Crystal record: Nb2Si2Ge3C (Fmm2)

Nb2Si2Ge3C was modelled from SnSiGe2 (P-4m2; itself made from SiGe by substitution) by replacing 25% of the Ge by C in an ordered pattern, then replacing Sn by Nb.

Method
GPAW relaxed the cell in PBE, with GPAW's PBE PAW data sets, plane waves to 550 eV, Gaussian smearing of 0.1 eV. A copy was also relaxed with the machine-learned potential PET-OMat-S.

Computing times, on virtual CPUs of a shared server
Method | k-points | One run
PBE (GPAW) | 8×8×8 | 3.2 min on 6 CPUs
PET-OMat-S | n/a | under 1 s on 1 CPU
One run is the wall time to compute the 8-atom cell from scratch, at fixed geometry with those k-points, plus any analysis of its bands, orbitals and charges, which differs between methods.

An atom moved by 1.2 Å as the cell relaxed, so its bonds may not be those that it was built with. The cell's proportions changed by 79% as it relaxed. The density of states is a broadened average over interpolated bands, and can be 20% or more from the value at the Fermi level itself. The formation energy's elemental references include diamond-cubic C.

Structure
The crystal is orthorhombic, Fmm2 (No. 42), with a = 5.251 Å, b = 8.088 Å, c = 13.376 Å. Its sites are Si 8d (0.230, 0, 0.2516); C 4a (0, 0, 0.8396); Ge 4a (0, 0, 0.4544), 8b (1/4, 1/4, 0.1393); Nb 8c (0, 0.327, 0.4621).

Properties
Formation energy (eV/atom): PBE gives 0.270, PET-OMat-S gives 0.260
Volume per atom (Å³): PBE gives 17.75, PET-OMat-S gives 17.75
Density of states at E_F (states/eV per atom): PBE gives 0.64

It has no band gap in PBE, and the states at the Fermi level are mainly Nb d.

Stability
At 0 K, PET-OMat-S finds a vibration that is very soft or unstable. In PBE it is unstable against its elements.